Computed properties of Zn2AsI (R-3m)

The starting structure is that of MgSe (Fm-3m), with Se replaced by equal parts of As and I and Mg replaced by Zn in one ordered arrangement.

Structure relaxed by PBEsol in the program VASP. Relaxed separately: the machine-learned potential PET-MAD-S 1.6.

Computing times, on virtual CPUs of a shared server
Method | k-points | One run
PBEsol (VASP) | 11×11×11 | 96 s on 1 CPU
MS2 (VASP) | 11×11×11 | 11 min on 2 CPUs
PET-MAD-S 1.6 | n/a | under 1 s on 1 CPU
One run is the wall time to compute the 4-atom cell from scratch, at fixed geometry with those k-points, plus any analysis of its bands, orbitals and charges, which differs between methods.

A machine-learned potential finds that this structure, once disturbed, distorts and gains at least 70 meV per atom. The density of states is a broadened average over interpolated bands, and can be 20% or more from the value at the Fermi level itself. The formation energy's elemental references include the I2 molecule. The Fermi velocity is from interpolated bands, which at times puts it 10 to 20% too low.

The crystal is trigonal (R-3m). Its primitive cell in POSCAR format:
Zn2AsI
1.0
3.8881 0 0
-1.9441 -3.3672 0
0 2.2448 -6.5905
Zn As I
2 1 1
Direct
0.7293 0.4586 0.1879
0.2707 0.5414 0.8121
0 0 0
0.5 0 0.5

Property | Method and value
Formation energy (eV/atom) | PBEsol gives −0.168, PET-MAD-S 1.6 gives −0.223
Volume per atom (Å³) | PBEsol gives 21.57, PET-MAD-S 1.6 gives 22.32
Density of states at E_F (states/eV per atom) | PBEsol gives 0.25
Mean Fermi velocity (10⁵ m/s) | PBEsol gives 6.7

It has no band gap in PBEsol.

At 0 K, PET-MAD-S 1.6 finds it unstable, with imaginary vibration at the zone centre (down to 49i cm⁻¹).